Relaxed structures: Co2MnGa

Biaxial strain was applied to Co2MnGa in the (111) plane. Positive strain is tensile. The atoms and the rest of the lattice relaxed, so that the only stress is the imposed one.

Co2MnGa (Fm-3m), -2% biaxial strain in the (111) plane, spin-polarized, relaxed in r2SCAN (our DFT code):
{"group": "R-3m", "cell": {"a": 3.934, "c": 9.929}, "sites": [["Co", "6c", 0, 0, 0.2501], ["Ga", "3b", 0, 0, 0.5], ["Mn", "3a", 0, 0, 0]]}

Co2MnGa (Fm-3m), -2% biaxial strain in the (111) plane, spin-polarized, relaxed in PBEsol (our DFT code):
{"group": "R-3m", "cell": {"a": 3.904, "c": 9.87}, "sites": [["Co", "6c", 0, 0, 0.2503], ["Ga", "3b", 0, 0, 0.5], ["Mn", "3a", 0, 0, 0]]}

Co2MnGa (Fm-3m), -2% biaxial strain in the (111) plane, spin-polarized, relaxed in N12 (VASP):
{"group": "R-3m", "cell": {"a": 3.908, "c": 9.904}, "sites": [["Co", "6c", 0, 0, 0.2504], ["Ga", "3b", 0, 0, 0.5], ["Mn", "3a", 0, 0, 0]]}

Co2MnGa (Fm-3m), -2% biaxial strain in the (111) plane, spin-polarized, relaxed in HSE06 (our DFT code) (doubtful):
{"group": "R-3m", "cell": {"a": 4.16, "c": 10.46}, "sites": [["Co", "6c", 0, 0, 0.2494], ["Ga", "3b", 0, 0, 0.5], ["Mn", "3a", 0, 0, 0]]}

Co2MnGa (Fm-3m), -1% biaxial strain in the (111) plane, spin-polarized, relaxed in r2SCAN (our DFT code):
{"group": "R-3m", "cell": {"a": 3.974, "c": 9.877}, "sites": [["Co", "6c", 0, 0, 0.25], ["Ga", "3b", 0, 0, 0.5], ["Mn", "3a", 0, 0, 0]]}

Co2MnGa (Fm-3m), -1% biaxial strain in the (111) plane, spin-polarized, relaxed in PBEsol (our DFT code):
{"group": "R-3m", "cell": {"a": 3.943, "c": 9.81}, "sites": [["Co", "6c", 0, 0, 0.2501], ["Ga", "3b", 0, 0, 0.5], ["Mn", "3a", 0, 0, 0]]}

Co2MnGa (Fm-3m), -1% biaxial strain in the (111) plane, spin-polarized, relaxed in N12 (VASP):
{"group": "R-3m", "cell": {"a": 3.948, "c": 9.831}, "sites": [["Co", "6c", 0, 0, 0.2502], ["Ga", "3b", 0, 0, 0.5], ["Mn", "3a", 0, 0, 0]]}

Co2MnGa (Fm-3m), -1% biaxial strain in the (111) plane, spin-polarized, relaxed in HSE06 (our DFT code) (doubtful):
{"group": "R-3m", "cell": {"a": 4.203, "c": 10.425}, "sites": [["Co", "6c", 0, 0, 0.2497], ["Ga", "3b", 0, 0, 0.5], ["Mn", "3a", 0, 0, 0]]}

Co2MnGa (Fm-3m), +1% biaxial strain in the (111) plane, spin-polarized, relaxed in r2SCAN (our DFT code):
{"group": "R-3m", "cell": {"a": 4.054, "c": 9.794}, "sites": [["Co", "6c", 0, 0, 0.25], ["Ga", "3b", 0, 0, 0.5], ["Mn", "3a", 0, 0, 0]]}

Co2MnGa (Fm-3m), +1% biaxial strain in the (111) plane, spin-polarized, relaxed in PBEsol (our DFT code):
{"group": "R-3m", "cell": {"a": 4.023, "c": 9.709}, "sites": [["Co", "6c", 0, 0, 0.2499], ["Ga", "3b", 0, 0, 0.5], ["Mn", "3a", 0, 0, 0]]}

Co2MnGa (Fm-3m), +1% biaxial strain in the (111) plane, spin-polarized, relaxed in N12 (VASP):
{"group": "R-3m", "cell": {"a": 4.027, "c": 9.712}, "sites": [["Co", "6c", 0, 0, 0.2498], ["Ga", "3b", 0, 0, 0.5], ["Mn", "3a", 0, 0, 0]]}

Co2MnGa (Fm-3m), +1% biaxial strain in the (111) plane, spin-polarized, relaxed in HSE06 (our DFT code) (doubtful):
{"group": "R-3m", "cell": {"a": 4.288, "c": 10.375}, "sites": [["Co", "6c", 0, 0, 0.2503], ["Ga", "3b", 0, 0, 0.5], ["Mn", "3a", 0, 0, 0]]}

Co2MnGa (Fm-3m), +2% biaxial strain in the (111) plane, spin-polarized, relaxed in r2SCAN (our DFT code):
{"group": "R-3m", "cell": {"a": 4.094, "c": 9.763}, "sites": [["Co", "6c", 0, 0, 0.2501], ["Ga", "3b", 0, 0, 0.5], ["Mn", "3a", 0, 0, 0]]}

Co2MnGa (Fm-3m), +2% biaxial strain in the (111) plane, spin-polarized, relaxed in PBEsol (our DFT code):
{"group": "R-3m", "cell": {"a": 4.063, "c": 9.667}, "sites": [["Co", "6c", 0, 0, 0.2498], ["Ga", "3b", 0, 0, 0.5], ["Mn", "3a", 0, 0, 0]]}

Co2MnGa (Fm-3m), +2% biaxial strain in the (111) plane, spin-polarized, relaxed in N12 (VASP):
{"group": "R-3m", "cell": {"a": 4.067, "c": 9.663}, "sites": [["Co", "6c", 0, 0, 0.2497], ["Ga", "3b", 0, 0, 0.5], ["Mn", "3a", 0, 0, 0]]}

Co2MnGa (Fm-3m), +2% biaxial strain in the (111) plane, spin-polarized, relaxed in HSE06 (our DFT code) (doubtful):
{"group": "R-3m", "cell": {"a": 4.33, "c": 10.353}, "sites": [["Co", "6c", 0, 0, 0.2506], ["Ga", "3b", 0, 0, 0.5], ["Mn", "3a", 0, 0, 0]]}

Co2MnGa (Fm-3m), +2% biaxial strain in the (111) plane, other dimensions held, spin-polarized, relaxed in r2SCAN (our DFT code):
{"group": "R-3m", "cell": {"a": 4.094, "c": 9.832}, "sites": [["Co", "6c", 0, 0, 0.2501], ["Ga", "3b", 0, 0, 0.5], ["Mn", "3a", 0, 0, 0]]}

Co2MnGa (Fm-3m), +2% biaxial strain in the (111) plane, other dimensions held, spin-polarized, relaxed in PBEsol (our DFT code):
{"group": "R-3m", "cell": {"a": 4.063, "c": 9.757}, "sites": [["Co", "6c", 0, 0, 0.2498], ["Ga", "3b", 0, 0, 0.5], ["Mn", "3a", 0, 0, 0]]}

Co2MnGa (Fm-3m), +2% biaxial strain in the (111) plane, other dimensions held, spin-polarized, relaxed in N12 (VASP):
{"group": "R-3m", "cell": {"a": 4.067, "c": 9.768}, "sites": [["Co", "6c", 0, 0, 0.2498], ["Ga", "3b", 0, 0, 0.5], ["Mn", "3a", 0, 0, 0]]}

Co2MnGa (Fm-3m), +2% biaxial strain in the (111) plane, other dimensions held, spin-polarized, relaxed in HSE06 (our DFT code) (doubtful):
{"group": "R-3m", "cell": {"a": 4.33, "c": 10.399}, "sites": [["Co", "6c", 0, 0, 0.2506], ["Ga", "3b", 0, 0, 0.5], ["Mn", "3a", 0, 0, 0]]}
